Relaxed structures: InTe

In a sheet of InTe, one Te atom in 18 was replaced by Br or Sb. All runs used one cell of 36 atoms, in which the atoms and the in-plane lattice relaxed.

Br substituting for Te in a sheet of InTe, 1 in 18, relaxed in r2SCAN:
36
Lattice="13.0508 0 0 -6.5254 11.3023 0 0 0 18.6021" pbc="T T F"
Te 6.517 1.245 6.487
Te 10.884 1.245 6.487
Te 0.014 5.021 6.487
Te 4.336 5.021 6.487
Te 8.701 5.023 6.512
Te -2.17 8.804 6.487
Te 2.175 8.791 6.517
Te 6.52 8.804 6.487
Br 2.175 1.256 6.868
In 8.701 2.501 7.862
In -0.13 2.587 7.946
In 4.48 2.587 7.946
In -2.166 6.285 7.862
In 2.175 6.28 7.891
In 6.516 6.285 7.862
In -4.35 9.897 7.946
In 0.001 10.046 7.891
In 4.349 10.046 7.891
In 8.701 2.504 10.667
In -2.168 6.283 10.667
In 2.175 6.279 10.691
In 6.518 6.283 10.667
In 0 10.047 10.691
In 4.35 10.047 10.691
In -0.022 2.524 10.755
In 4.372 2.524 10.755
In -4.35 10.021 10.755
Te 8.701 5.023 12.02
Te 2.175 8.791 12.048
Te 6.556 1.243 12.076
Te 10.845 1.243 12.076
Te 2.175 1.256 12.055
Te -0.004 5.056 12.076
Te 4.354 5.056 12.076
Te -2.149 8.771 12.076
Te 6.499 8.771 12.076

Br substituting for Te in a sheet of InTe, 1 in 18, relaxed in PBE:
36
Lattice="13.221 0 0 -6.6105 11.4497 0 0 0 18.6021" pbc="T T F"
Te 6.606 1.258 6.461
Te 11.022 1.258 6.461
Te 0.015 5.092 6.461
Te 4.392 5.092 6.461
Te 8.814 5.089 6.478
Te -2.193 8.917 6.461
Te 2.204 8.905 6.485
Te 6.6 8.917 6.461
Br 2.204 1.272 6.895
In 8.814 2.537 7.838
In -2.198 6.364 7.838
In 6.605 6.364 7.838
In -0.151 2.632 7.942
In 4.558 2.632 7.942
In 2.204 6.368 7.871
In -4.407 10.003 7.942
In 0.006 10.174 7.871
In 4.401 10.174 7.871
In 8.814 2.538 10.676
In -2.198 6.364 10.676
In 2.204 6.366 10.704
In 6.605 6.364 10.676
In 0.004 10.175 10.704
In 4.403 10.175 10.704
In -0.019 2.555 10.788
In 4.426 2.555 10.788
In -4.407 10.156 10.788
Te 8.814 5.089 12.033
Te 2.204 1.272 12.093
Te 6.646 1.258 12.093
Te 10.982 1.258 12.093
Te -0.006 5.127 12.093
Te 4.413 5.127 12.093
Te -2.173 8.881 12.093
Te 2.204 8.905 12.073
Te 6.58 8.881 12.093

Sb substituting for Te in a sheet of InTe, 1 in 18, spin-polarized, relaxed in r2SCAN:
36
Lattice="13.0761 0 0 -6.5381 11.3242 0 0 0 18.6021" pbc="T T F"
Te 6.574 1.26 6.545
Te 10.861 1.26 6.545
Te -0.019 5.063 6.545
Te 4.378 5.063 6.545
Te -2.163 8.776 6.545
Te 6.521 8.776 6.545
Te 8.717 5.033 6.558
Te 2.179 8.808 6.551
Sb 2.179 1.258 6.705
In -0.025 2.531 7.854
In 4.384 2.531 7.854
In 8.717 2.524 7.926
In -2.186 6.287 7.926
In 2.179 6.287 7.901
In 6.545 6.287 7.926
In -4.359 10.037 7.854
In -0.003 10.068 7.901
In 4.362 10.068 7.901
In -0.028 2.533 10.671
In 4.387 2.533 10.671
In 8.717 2.525 10.714
In -2.186 6.287 10.714
In 2.179 6.293 10.693
In 6.545 6.287 10.714
In -4.359 10.034 10.671
In 0.002 10.065 10.693
In 4.357 10.065 10.693
Te 2.179 1.258 11.97
Te 6.538 1.254 12.06
Te 10.897 1.254 12.06
Te 0.003 5.035 12.06
Te 4.356 5.035 12.06
Te 8.717 5.033 12.089
Te -2.176 8.809 12.06
Te 2.179 8.808 12.057
Te 6.535 8.809 12.06

Sb substituting for Te in a sheet of InTe, 1 in 18, spin-polarized, relaxed in PBE:
36
Lattice="13.234 0 0 -6.617 11.461 0 0 0 18.6021" pbc="T T F"
Sb 2.206 1.273 6.515
Te 8.823 5.094 6.534
Te 2.206 8.914 6.523
Te 6.654 1.277 6.551
Te 10.991 1.277 6.551
Te -0.021 5.125 6.551
Te 4.433 5.125 6.551
Te -2.19 8.88 6.551
Te 6.601 8.88 6.551
In 0.038 2.525 7.808
In 4.373 2.525 7.808
In -4.411 10.231 7.808
In 8.823 2.566 7.927
In -2.222 6.358 7.927
In 2.206 6.373 7.892
In 6.634 6.358 7.927
In 0.005 10.185 7.892
In 4.406 10.185 7.892
In -0.034 2.567 10.669
In 4.445 2.567 10.669
In 8.823 2.566 10.744
In -2.222 6.358 10.744
In 2.206 6.381 10.717
In 6.634 6.358 10.744
In -4.411 10.148 10.669
In 0.012 10.181 10.717
In 4.399 10.181 10.717
Te 2.206 1.273 11.959
Te 6.616 1.269 12.079
Te 11.029 1.269 12.079
Te 0.004 5.095 12.079
Te 4.407 5.095 12.079
Te 8.823 5.094 12.145
Te -2.202 8.917 12.079
Te 2.206 8.914 12.109
Te 6.613 8.917 12.079
